Relaxed structures: Li2AuGe

In Li2AuGe, every Ge atom was replaced by Ga or Sn. Each began in the structure of Li2AuGe, and the atoms and the lattice relaxed within its symmetry.

Li2AuSn (F-43m), held on the lattice of Li2AuGe, relaxed in PBEsol (VASP):
{"group": "F-43m", "cell": {"a": 6.145}, "sites": [["Au", "4c", 0.25, 0.25, 0.25], ["Li", "4b", 0, 0, 0.5], ["Li", "4d", 0.25, 0.25, 0.75], ["Sn", "4a", 0, 0, 0]]}
